Computed properties of CsK3H3Br (Pmmm)

CsK3H3Br was derived from Cs4H3Br (Pmmm) by replacing 75% of the Cs by K in an ordered pattern.

How was it computed?
Our DFT code relaxed the cell in r2SCAN, with our DFT code's soft PAW datasets, plane waves to 500 eV, Gaussian smearing of 0.02 eV. That geometry also served for the hybrid HSE06 (VASP). A copy was also relaxed with PBEsol (VASP).

Computing times, on virtual CPUs of a shared AMD EPYC server
Method | k-points | One run
r2SCAN (our DFT code) | 6×4×3 | 38 s on 1 CPU
PBEsol (VASP) | 6×4×3 | not given
HSE06 (VASP) | 4×2×2 | not given
One run is the wall time to compute the 8-atom cell from scratch, at fixed geometry with those k-points, plus any analysis of its bands, orbitals and charges, which differs between methods.

The formation energy's elemental references include the Br2 molecule.

What does the calculation predict?
Property | r2SCAN | HSE06 | PBEsol
Band gap (eV) | 3.05 | 3.66 | 2.51
Formation energy (eV/atom) | −0.689 | n/a | −0.582
Volume per atom (Å³) | 29.45 | n/a | 28.47
Harmonic-mean electron mass (m_e) | 0.753 | n/a | n/a
Long-wavelength refractive index | 1.61 | n/a | 1.70

In r2SCAN the valence edge is mainly H s; the conduction edge is mainly K s.

What is known of its stability?
At 0 K, r2SCAN finds it unstable, with imaginary vibration at the zone centre (down to 47i cm⁻¹).

Where are the atoms?
{"space_group": "Pmmm (No. 47)", "abc_angstrom": [4.29, 6.312, 8.701], "angles": [90, 90, 90], "sites": [["H", "1e", 0, 0.5, 0], ["H", "2s", 0.5, 0, 0.2627], ["Br", "1g", 0, 0.5, 0.5], ["Cs", "1a", 0, 0, 0], ["K", "1c", 0, 0, 0.5], ["K", "2t", 0.5, 0.5, 0.2276]]}

Cs has 6 H at 3.13 to 3.16 Å; K has 2 Br at 3.16 to 3.20 and 4 H at 2.92 to 3.17 Å.